Cd5HgS3Te2Se (Cm)

This crystal was derived from Cd5HgS3Te3 (Cm; itself made from CdS by substitution) by replacing 33.3% of the Te by Se in an ordered pattern.

How was it computed?
Structure relaxed by r2SCAN in the program VASP. Also run on that structure: the hybrid HSE06 (VASP).

Computing times, on virtual CPUs of a shared Intel Xeon server
Method | k-points | One run
r2SCAN (VASP) | 6×6×3 | not given
r2SCAN (GPAW) | 6×6×3 | 27 min on 8 CPUs
GLLB-SC (GPAW) | 6×6×3 | 3.8 min on 4 CPUs
r2SCAN0 (VASP) | 3×3×2 | not given
HSE06 (VASP) | 3×3×2 | not given
One run is the wall time to compute the 12-atom cell from scratch, at fixed geometry with those k-points, plus any analysis of its bands, orbitals and charges, which differs between methods.

Spin-orbit coupling is left out of the properties listed below, though the crystal holds Hg and Te. The formation energy's elemental references include the S8 molecule.

Where are the atoms?
The crystal is monoclinic (Cm). Its primitive cell in POSCAR format:
Cd5HgS3Te2Se
1.0
1.1414 -4.2152 0
7.2013 4.2122 0.0124
-2.6915 -0.7288 9.9403
S Cd Se Te Hg
3 5 1 2 1
Direct
0.8426 0.6851 0.8132
0.8973 0.7947 0.4349
0.1895 0.379 0.4852
0.7296 0.4592 0.947
0.1232 0.2464 0.2298
0.3859 0.7719 0.3012
0.7769 0.5539 0.5578
0.4289 0.8578 0.8791
0.2433 0.4865 0.0984
0.5123 0.0246 0.158
0.567 0.1339 0.7571
0.0574 0.1149 0.5844

What does the calculation predict?
Property | Method and value
Band gap (eV) | r2SCAN gives 0.71, HSE06 gives 1.17
Formation energy (eV/atom) | r2SCAN gives −0.604
Volume per atom (Å³) | r2SCAN gives 29.14
Harmonic-mean electron mass (m_e) | r2SCAN gives 0.096

In r2SCAN the gap is direct; the conduction edge is mainly Cd s and S s. r2SCAN0 typically makes a semiconductor's gap 0.7 eV too wide. The hybrid r2SCAN0 in the program VASP disagrees on the band gap, giving 2.03 eV. PBEsol+D3 in the program GPAW disagrees on the band gap, giving 0.22 eV.

What is known of its stability?
At 0 K, the machine-learned potential PET-OMAD-S finds no imaginary vibration in a supercell of 24 atoms. Its r2SCAN energy of mixing from Cd5HgS3Te3 and Cd5HgS3Se3 in the Cm structure is −5 meV/atom.